Relaxed structures: ZrAg

In ZrAg, every Zr atom was replaced by Co or Mo. Each began in the structure of ZrAg, and the atoms and the lattice relaxed within its symmetry.

ZrAg (P4/nmm), relaxed in PBE (VASP):
{"group": "P4/nmm", "origin": 2, "cell": {"a": 3.494, "c": 6.649}, "sites": [["Ag", "2c", 0.25, 0.25, 0.3854], ["Zr", "2c", 0.25, 0.25, 0.8571]]}

CoAg (P4/nmm), spin-polarized, relaxed in PBE (VASP):
{"group": "P4/nmm", "origin": 2, "cell": {"a": 2.804, "c": 7.369}, "sites": [["Ag", "2c", 0.25, 0.25, 0.3514], ["Co", "2c", 0.25, 0.25, 0.914]]}

MoAg (P4/nmm), unstable to distortion according to a learned potential, relaxed in LDA (CP2K):
{"group": "P4/nmm", "origin": 2, "cell": {"a": 3.244, "c": 6.021}, "sites": [["Ag", "2c", 0.25, 0.25, 0.3804], ["Mo", "2c", 0.25, 0.25, 0.8978]]}

MoAg (P4/nmm), held on the lattice of ZrAg, relaxed in PBE (VASP):
{"group": "P4/nmm", "origin": 2, "cell": {"a": 3.494, "c": 6.649}, "sites": [["Ag", "2c", 0.25, 0.25, 0.3694], ["Mo", "2c", 0.25, 0.25, 0.9225]]}
